Relaxed structures: NbO2

A uniaxial stress strained NbO2 along [001]. Positive strain is tensile. The atoms and the rest of the lattice relaxed, so that the only stress is the imposed one.

NbO2 (I41/amd), -1.5% uniaxial strain along [001], relaxed in PBEsol (VASP):
{"group": "I4_1/amd", "origin": 2, "cell": {"a": 4.005, "c": 8.582}, "sites": [["Nb", "4a", 0, 0.25, 0.875], ["O", "8e", 0, 0.25, 0.1226]]}

NbO2 (I41/amd), +1.5% uniaxial strain along [001], relaxed in PBEsol (VASP):
{"group": "I4_1/amd", "origin": 2, "cell": {"a": 3.998, "c": 8.843}, "sites": [["Nb", "4a", 0, 0.25, 0.875], ["O", "8e", 0, 0.25, 0.1186]]}

NbO2 (I41/amd), +3% uniaxial strain along [001], relaxed in PBEsol (VASP):
{"group": "I4_1/amd", "origin": 2, "cell": {"a": 3.994, "c": 8.974}, "sites": [["Nb", "4a", 0, 0.25, 0.875], ["O", "8e", 0, 0.25, 0.1166]]}

NbO2 (I41/amd), +3% uniaxial strain along [001], relaxed in LDA (Quantum ESPRESSO):
{"group": "I4_1/amd", "origin": 2, "cell": {"a": 3.975, "c": 8.891}, "sites": [["Nb", "4a", 0, 0.25, 0.875], ["O", "8e", 0, 0.25, 0.1171]]}

NbO2 (I41/amd), +3% uniaxial strain along [001], other dimensions held, relaxed in PBEsol (VASP):
{"group": "I4_1/amd", "origin": 2, "cell": {"a": 4.001, "c": 8.974}, "sites": [["Nb", "4a", 0, 0.25, 0.875], ["O", "8e", 0, 0.25, 0.1165]]}
